Relaxed structures: Ta5Ru

The outermost plane of Ta on both faces of a (010) film of Ta5Ru was replaced by V, Nb or Hf. The film has 12 atoms in its cell. They relaxed, at the in-plane lattice that an earlier step gave it.

A (010) film of Ta5Ru, about 14 Å thick ({110} on the underlying cubic axes), relaxed in PBEsol (GPAW):
12
Lattice="3.2039 0 0 0 4.6087 0 0 0 24.3915" pbc="T T F"
Ta 1.602 2.304 6.526
Ta 0 0 6.647
Ru 1.602 0 8.772
Ta 0 2.304 8.764
Ta 0 0 11.017
Ta 1.602 2.304 11.05
Ta 1.602 0 13.342
Ta 0 2.304 13.374
Ta 0 0 15.627
Ru 1.602 2.304 15.62
Ta 0 2.304 17.745
Ta 1.602 0 17.865

A (010) film of Ta5Ru, about 14 Å thick ({110} on the underlying cubic axes), relaxed in r2SCAN (VASP):
12
Lattice="3.2039 0 0 0 4.6087 0 0 0 24.3915" pbc="T T F"
Ta 1.602 2.304 6.445
Ta 0 0 6.567
Ru 1.602 0 8.723
Ta 0 2.304 8.716
Ta 0 0 10.999
Ta 1.602 2.304 11.038
Ta 1.602 0 13.353
Ta 0 2.304 13.392
Ta 0 0 15.676
Ru 1.602 2.304 15.669
Ta 0 2.304 17.825
Ta 1.602 0 17.947

A (010) film of Ta5Ru, about 14 Å thick ({110} on the underlying cubic axes), with Nb for the outermost Ta, relaxed in PBEsol (GPAW):
12
Lattice="3.2039 0 0 0 4.6087 0 0 0 24.3215" pbc="T T F"
Nb 1.602 2.304 6.513
Nb 0 0 6.616
Ru 1.602 0 8.739
Ta 0 2.304 8.737
Ta 0 0 10.977
Ta 1.602 2.304 11.015
Ta 1.602 0 13.306
Ta 0 2.304 13.345
Ta 0 0 15.584
Ru 1.602 2.304 15.583
Nb 0 2.304 17.706
Nb 1.602 0 17.808

A (010) film of Ta5Ru, about 14 Å thick ({110} on the underlying cubic axes), with Nb for the outermost Ta, relaxed in r2SCAN (VASP):
12
Lattice="3.2039 0 0 0 4.6087 0 0 0 24.3215" pbc="T T F"
Nb 1.602 2.304 6.419
Nb 0 0 6.518
Ru 1.602 0 8.689
Ta 0 2.304 8.688
Ta 0 0 10.959
Ta 1.602 2.304 11.002
Ta 1.602 0 13.32
Ta 0 2.304 13.363
Ta 0 0 15.633
Ru 1.602 2.304 15.632
Nb 0 2.304 17.803
Nb 1.602 0 17.903

A (010) film of Ta5Ru, about 14 Å thick ({110} on the underlying cubic axes), with Hf for the outermost Ta, relaxed in PBEsol (GPAW):
12
Lattice="3.2039 0 0 0 4.6087 0 0 0 24.3215" pbc="T T F"
Hf 1.602 2.304 6.348
Hf 0 0 6.552
Ta 0 2.304 8.729
Ru 1.602 0 8.762
Ta 0 0 10.965
Ta 1.602 2.304 11.021
Ta 1.602 0 13.301
Ta 0 2.304 13.356
Ta 0 0 15.592
Ru 1.602 2.304 15.559
Hf 0 2.304 17.77
Hf 1.602 0 17.974

A (010) film of Ta5Ru, about 14 Å thick ({110} on the underlying cubic axes), with Hf for the outermost Ta, relaxed in r2SCAN (VASP):
12
Lattice="3.2039 0 0 0 4.6087 0 0 0 24.3215" pbc="T T F"
Hf 1.602 2.304 6.204
Hf 0 0 6.487
Ru 1.602 0 8.71
Ta 0 2.304 8.657
Ta 0 0 10.941
Ta 1.602 2.304 11.001
Ta 1.602 0 13.32
Ta 0 2.304 13.38
Ru 1.602 2.304 15.611
Ta 0 0 15.664
Hf 0 2.304 17.834
Hf 1.602 0 18.117
